Relaxed structures: ZnO2

In ZnO2, a fraction x of the Zn atoms was replaced by Cd. Every composition used one cell of 12 atoms with 4 of these sites, and the atoms and the lattice relaxed.

ZnO2 (Pa-3), relaxed in PBEsol+D3(BJ) (SIESTA):
{"group": "Pa-3", "cell": {"a": 4.844}, "sites": [["O", "8c", 0.0885, 0.5885, 0.9115], ["Zn", "4a", 0, 0, 0]]}

Zn3CdO8 (R-3), relaxed in PBEsol (our DFT code):
{"group": "R-3", "cell": {"a": 7.014, "c": 8.657}, "sites": [["Cd", "3a", 0, 0, 0], ["O", "6c", 0, 0, 0.4141], ["O", "18f", 0.045, 0.4277, 0.5207], ["Zn", "9e", 0, 0.5, 0]]}

Zn3CdO8 (R-3), relaxed in r2SCAN (our DFT code):
{"group": "R-3", "cell": {"a": 7.027, "c": 8.657}, "sites": [["Cd", "3a", 0, 0, 0], ["O", "6c", 0, 0, 0.4137], ["O", "18f", 0.0442, 0.4268, 0.5204], ["Zn", "9e", 0, 0.5, 0]]}

Zn3CdO8 (R-3), relaxed in r2SCAN+rVV10 (our DFT code):
{"group": "R-3", "cell": {"a": 7.0, "c": 8.629}, "sites": [["Cd", "3a", 0, 0, 0], ["O", "6c", 0, 0, 0.4134], ["O", "18f", 0.0442, 0.4263, 0.5203], ["Zn", "9e", 0, 0.5, 0]]}

ZnCdO4 (P21/c), relaxed in PBEsol (our DFT code):
{"group": "P2_1/c", "cell": {"a": 5.071, "b": 5.08, "c": 5.083, "beta": 90.97}, "sites": [["Cd", "2a", 0, 0, 0], ["O", "4e", 0.1028, 0.5711, 0.0769], ["O", "4e", 0.4358, 0.0946, 0.091], ["Zn", "2d", 0.5, 0, 0.5]]}

ZnCdO4 (P21/c), relaxed in r2SCAN (our DFT code):
{"group": "P2_1/c", "cell": {"a": 5.082, "b": 5.087, "c": 5.091, "beta": 90.83}, "sites": [["Cd", "2a", 0, 0, 0], ["O", "4e", 0.1036, 0.5706, 0.0764], ["O", "4e", 0.4366, 0.0952, 0.0917], ["Zn", "2d", 0.5, 0, 0.5]]}

ZnCdO4 (P21/c), relaxed in optPBE-vdW (VASP):
{"group": "P2_1/c", "cell": {"a": 5.172, "b": 5.184, "c": 5.188, "beta": 90.78}, "sites": [["Cd", "2a", 0, 0, 0], ["O", "4e", 0.1031, 0.5721, 0.0772], ["O", "4e", 0.4349, 0.0952, 0.0919], ["Zn", "2d", 0.5, 0, 0.5]]}

ZnCdO4 (P21/c), relaxed in r2SCAN+rVV10 (our DFT code):
{"group": "P2_1/c", "cell": {"a": 5.066, "b": 5.064, "c": 5.07, "beta": 90.97}, "sites": [["Cd", "2a", 0, 0, 0], ["O", "4e", 0.1045, 0.0705, 0.5767], ["O", "4e", 0.4368, 0.5957, 0.592], ["Zn", "2d", 0.5, 0, 0.5]]}

ZnCdO4 (P21/c), relaxed in PBEsol+D3(BJ) (SIESTA):
{"group": "P2_1/c", "cell": {"a": 5.055, "b": 5.041, "c": 5.041, "beta": 91.47}, "sites": [["Cd", "2a", 0, 0, 0], ["O", "4e", 0.1053, 0.0714, 0.5778], ["O", "4e", 0.4359, 0.596, 0.5922], ["Zn", "2d", 0.5, 0, 0.5]]}

ZnCd3O8 (R-3), relaxed in PBEsol (our DFT code):
{"group": "R-3", "cell": {"a": 7.377, "c": 8.882}, "sites": [["Cd", "9e", 0, 0.5, 0], ["O", "6c", 0, 0, 0.4173], ["O", "18f", 0.062, 0.2684, 0.8686], ["Zn", "3a", 0, 0, 0]]}

ZnCd3O8 (R-3), relaxed in r2SCAN (our DFT code):
{"group": "R-3", "cell": {"a": 7.389, "c": 8.91}, "sites": [["Cd", "9e", 0, 0.5, 0], ["O", "6c", 0, 0, 0.4172], ["O", "18f", 0.0619, 0.2677, 0.8689], ["Zn", "3a", 0, 0, 0]]}

ZnCd3O8 (R-3), relaxed in r2SCAN+rVV10 (our DFT code):
{"group": "R-3", "cell": {"a": 7.365, "c": 8.858}, "sites": [["Cd", "9e", 0, 0.5, 0], ["O", "6c", 0, 0, 0.4167], ["O", "18f", 0.0618, 0.2673, 0.8694], ["Zn", "3a", 0, 0, 0]]}

CdO2 (Pa-3), relaxed in HSE06 (our DFT code):
{"group": "Pa-3", "cell": {"a": 5.318}, "sites": [["Cd", "4a", 0, 0, 0], ["O", "8c", 0.0792, 0.5792, 0.9208]]}

CdO2 (Pa-3), relaxed in optPBE-vdW (VASP):
{"group": "Pa-3", "cell": {"a": 5.409}, "sites": [["Cd", "4a", 0, 0, 0], ["O", "8c", 0.0812, 0.5812, 0.9188]]}

CdO2 (Pa-3), relaxed in r2SCAN+rVV10 (our DFT code):
{"group": "Pa-3", "cell": {"a": 5.291}, "sites": [["Cd", "4a", 0, 0, 0], ["O", "8c", 0.081, 0.581, 0.919]]}

CdO2 (Pa-3), relaxed in PBEsol+D3(BJ) (SIESTA):
{"group": "Pa-3", "cell": {"a": 5.264}, "sites": [["Cd", "4a", 0, 0, 0], ["O", "8c", 0.0816, 0.5816, 0.9184]]}
